Computed properties of K2ZnZrS4 (P2/m)

K2ZnZrS4 was derived from K2MgZrS4 (P2/m) by replacing Mg by Zn.

How was it computed?
The geometry is from HSE06 (our DFT code, 420 eV cutoff) under symmetry constraints. Single-point runs followed with G0W0@HSE06 (VASP). Values from r2SCAN (our DFT code) follow a separate relaxation.

Computing times, on virtual CPUs of a shared AMD EPYC server
Method | k-points | One run
HSE06 (our DFT code) | 4×7×4 | 62 s on 2 CPUs
r2SCAN (our DFT code) | 4×7×4 | 37 s on 1 CPU
mBJ (VASP) | 4×7×4 | not given
Hartree-Fock (our DFT code) | 3×4×3 | 88 s on 1 CPU
G0W0@HSE06 (VASP) | 2×4×2 | not given
evGW0@r2SCAN (VASP) | 2×3×2 | not given
One run is the wall time to compute the 8-atom cell from scratch, at fixed geometry with those k-points, plus any analysis of its bands, orbitals and charges, which differs between methods. Semilocal runs correct the energies, forces and stresses of Hartree-Fock (our DFT code) for a coarse k-mesh, and a single run's time leaves them out.

A machine-learned potential finds that this structure, once disturbed, distorts and gains at least 22 meV per atom. The G0W0@HSE06 gap is rough, as its basis and k-mesh aren't fully converged. The formation energy's elemental references include the S8 molecule.

Where are the atoms?
Monoclinic, P2/m (No. 10), with a = 6.734 Å, b = 3.761 Å, c = 7.622 Å, β = 108.4°
Zn 1f (0, 1/2, 1/2)
S 2m (0.228, 0, 0.677), 2n (0.284, 1/2, 0.297)
K 1a (0, 0, 0), 1e (1/2, 1/2, 0)
Zr 1g (1/2, 0, 1/2)

What does the calculation predict?
Property | Method and value
Band gap (eV) | HSE06 gives 1.66, G0W0@HSE06 gives 2.26, r2SCAN gives 1.09
Formation energy (eV/atom) | HSE06 gives −1.376, r2SCAN gives −1.468
Volume per atom (Å³) | HSE06 gives 22.90, r2SCAN gives 22.84
Harmonic-mean electron mass (m_e) | r2SCAN gives 0.573

In HSE06 the gap is indirect. The self-consistent evGW0@r2SCAN in the program VASP gives a band gap of 2.30 eV. Hartree-Fock typically makes a semiconductor's gap 5.9 eV too wide. Hartree-Fock in our DFT code disagrees on the band gap, giving 7.97 eV.

What is known of its stability?
At 0 K, HSE06 finds it unstable, with imaginary vibration at the zone centre (down to 35i cm⁻¹).